Relaxed structures: Nb3Ru2Mo2

In Nb3Ru2Mo2, every Ru atom was replaced by Ti or Ta. Each began in the structure of Nb3Ru2Mo2, and the atoms and the lattice relaxed within its symmetry.

Nb3Ru2Mo2 (R-3m), relaxed in vdW-DF3-opt1 (Quantum ESPRESSO):
{"group": "R-3m", "cell": {"a": 4.429, "c": 19.423}, "sites": [["Mo", "6c", 0, 0, 0.2872], ["Nb", "3a", 0, 0, 0], ["Nb", "6c", 0, 0, 0.1429], ["Ru", "6c", 0, 0, 0.4267]]}

Nb3Ru2Mo2 (R-3m), relaxed in r2SCAN+SOC (our DFT code):
{"group": "R-3m", "cell": {"a": 4.45, "c": 19.49}, "sites": [["Mo", "6c", 0, 0, 0.2869], ["Nb", "3a", 0, 0, 0], ["Nb", "6c", 0, 0, 0.1428], ["Ru", "6c", 0, 0, 0.4263]]}

Nb3Ti2Mo2 (R-3m), relaxed in r2SCAN+SOC (our DFT code):
{"group": "R-3m", "cell": {"a": 4.606, "c": 19.292}, "sites": [["Mo", "6c", 0, 0, 0.2848], ["Nb", "3a", 0, 0, 0], ["Nb", "6c", 0, 0, 0.1501], ["Ti", "6c", 0, 0, 0.4241]]}

Nb3Ta2Mo2 (R-3m), relaxed in PBEsol (our DFT code):
{"group": "R-3m", "cell": {"a": 4.565, "c": 19.563}, "sites": [["Mo", "6c", 0, 0, 0.2855], ["Nb", "3a", 0, 0, 0], ["Nb", "6c", 0, 0, 0.1463], ["Ta", "6c", 0, 0, 0.425]]}

Nb3Ta2Mo2 (R-3m), relaxed in vdW-DF3-opt1 (Quantum ESPRESSO):
{"group": "R-3m", "cell": {"a": 4.57, "c": 19.623}, "sites": [["Mo", "6c", 0, 0, 0.2855], ["Nb", "3a", 0, 0, 0], ["Nb", "6c", 0, 0, 0.1462], ["Ta", "6c", 0, 0, 0.425]]}

Nb3Ta2Mo2 (R-3m), relaxed in r2SCAN+SOC (our DFT code):
{"group": "R-3m", "cell": {"a": 4.609, "c": 19.655}, "sites": [["Mo", "6c", 0, 0, 0.2853], ["Nb", "3a", 0, 0, 0], ["Nb", "6c", 0, 0, 0.1471], ["Ta", "6c", 0, 0, 0.4248]]}

Nb3Ta2Mo2 (R-3m), relaxed in HSE06 (our DFT code):
{"group": "R-3m", "cell": {"a": 4.596, "c": 19.611}, "sites": [["Mo", "6c", 0, 0, 0.2851], ["Nb", "3a", 0, 0, 0], ["Nb", "6c", 0, 0, 0.1479], ["Ta", "6c", 0, 0, 0.4242]]}

Nb3Ta2Mo2 (R-3m), held on the lattice of Nb3Ru2Mo2, relaxed in r2SCAN (our DFT code):
{"group": "R-3m", "cell": {"a": 4.449, "c": 19.493}, "sites": [["Mo", "6c", 0, 0, 0.2855], ["Nb", "3a", 0, 0, 0], ["Nb", "6c", 0, 0, 0.1462], ["Ta", "6c", 0, 0, 0.4252]]}

Nb3Ta2Mo2 (R-3m), held on the lattice of Nb3Ru2Mo2, relaxed in PBEsol (our DFT code):
{"group": "R-3m", "cell": {"a": 4.418, "c": 19.369}, "sites": [["Mo", "6c", 0, 0, 0.2856], ["Nb", "3a", 0, 0, 0], ["Nb", "6c", 0, 0, 0.1458], ["Ta", "6c", 0, 0, 0.4254]]}

Nb3Ta2Mo2 (R-3m), held on the lattice of Nb3Ru2Mo2, relaxed in r2SCAN+SOC (our DFT code):
{"group": "R-3m", "cell": {"a": 4.45, "c": 19.49}, "sites": [["Mo", "6c", 0, 0, 0.2856], ["Nb", "3a", 0, 0, 0], ["Nb", "6c", 0, 0, 0.1463], ["Ta", "6c", 0, 0, 0.4252]]}
